Computed properties of Sr4HgPb2 (R-3m)

The starting structure is a calculated one from the Alexandria database (agm006019339).

Method
VASP relaxed the cell in r2SCAN, with PBE PAW potentials (Sr_sv, Hg, Pb_d), a 520 eV cutoff, Gaussian smearing of 0.02 eV. That geometry also served for MS2 (VASP). A copy was also relaxed with PBEsol (VASP) and the machine-learned potential SevenNet-l3i5.

Computing times, on virtual CPUs of a shared AMD EPYC server
Method | k-points | One run
r2SCAN (VASP) | 5×5×5 | not given
PBEsol (VASP) | 5×5×5 | not given
MS2 (VASP) | 5×5×5 | not given
TASK (GPAW) | 5×5×5 | 16 min on 8 CPUs
M06-HF (VASP) | 3×3×3 | not given
HSE06 (VASP) | 3×3×3 | not given
SevenNet-l3i5 | n/a | under 1 s on 1 CPU
One run is the wall time to compute the 7-atom cell from scratch, at fixed geometry with those k-points, plus any analysis of its bands, orbitals and charges, which differs between methods.

Spin-orbit coupling is left out of the properties listed below, though the crystal holds Hg and Pb.

Structure
The crystal is trigonal (R-3m). Its primitive cell in extended XYZ format, in Å:
7
Lattice="-2.8591 4.9522 0 2.8591 4.9522 0 2.8591 -1.6507 -9.3334" pbc="T T T"
Sr 0 3.301 -5.867
Sr 2.859 4.952 -3.466
Sr 2.859 1.651 -8.196
Sr 0 6.603 -1.138
Hg 0 0 0
Pb 0 3.301 -2.385
Pb 2.859 4.952 -6.949

Properties
Band gap (eV): r2SCAN gives 0.30, PBEsol gives 0.06, MS2 gives 0.05
Formation energy (eV/atom): r2SCAN gives −0.720, PBEsol gives −0.594, SevenNet-l3i5 gives −0.579
Volume per atom (Å³): r2SCAN gives 37.76, PBEsol gives 36.47, SevenNet-l3i5 gives 38.75
Bulk modulus (GPa): r2SCAN gives 28, PBEsol gives 28, SevenNet-l3i5 gives 26
Harmonic-mean hole mass (m_e): r2SCAN gives 0.18
Shear modulus (GPa): r2SCAN gives 20, PBEsol gives 19, SevenNet-l3i5 gives 11

In r2SCAN the gap is indirect. M06-HF typically makes a semiconductor's gap 4.5 eV too wide. The hybrid M06-HF in the program VASP disagrees on the band gap, giving 4.23 eV. TASK in the program GPAW disagrees on the band gap, giving 0.71 eV.

Stability
At 0 K, PBEsol finds no imaginary vibration at the zone centre.